Relaxed structures: Sc2Bi2As3I3

In Sc2Bi2As3I3, every I atom was replaced by Cl or Br. Each began in the structure of Sc2Bi2As3I3, and the atoms and the lattice relaxed within its symmetry.

Sc2Bi2As3Br3 (C2/m), held on the lattice of Sc2Bi2As3I3, relaxed in PBE+D3(BJ) (VASP):
{"group": "C2/m", "cell": {"a": 19.339, "b": 3.99, "c": 7.56, "beta": 95.26}, "sites": [["As", "2d", 0, 0.5, 0.5], ["As", "4i", 0.1858, 0, 0.4599], ["Bi", "4i", 0.1128, 0.5, 0.2746], ["Br", "2a", 0, 0, 0], ["Br", "4i", 0.1555, 0.5, 0.8546], ["Sc", "4i", 0.0828, 0, 0.675]]}
